Cubic Ni2AgTe4 from first principles

Ni2AgTe4 was modelled from Cr2AgTe4 (Fd-3m) by replacing Cr by Ni.

PBEsol: plane-wave DFT (VASP), gave the structure
PET-OMat-S: machine-learned potential, relaxed for itself

Computing times, on virtual CPUs of a shared server
Method | k-points | One run
PBEsol (VASP) | 5×5×5 | 2.1 min on 2 CPUs
PET-OMat-S | n/a | under 1 s on 1 CPU
One run is the wall time to compute the 14-atom cell from scratch, at fixed geometry with those k-points, plus any analysis of its bands, orbitals and charges, which differs between methods.

The density of states is a broadened average over interpolated bands, and can be 20% or more from the value at the Fermi level itself. The properties listed below are for a state with no moment on Ni.

Cubic, Fd-3m (No. 227, origin choice 1), with a = 10.945 Å
Ni 16c (0.1250, 0.1250, 0.1250)
Ag 8b (0, 0, 1/2)
Te 32e (0.1411, 0.1411, 0.3589)

Property | PBEsol | PET-OMat-S
Formation energy (eV/atom) | −0.158 | −0.158
Volume per atom (Å³) | 23.42 | 24.63
Bulk modulus (GPa) | n/a | 61
Density of states within 0.4 eV of E_F (states/eV per atom) | 0.61 | n/a

It has no band gap in PBEsol, and the states at the Fermi level are mainly Ni d and Te p.

At 0 K, PET-OMat-S finds no imaginary vibration at the zone centre.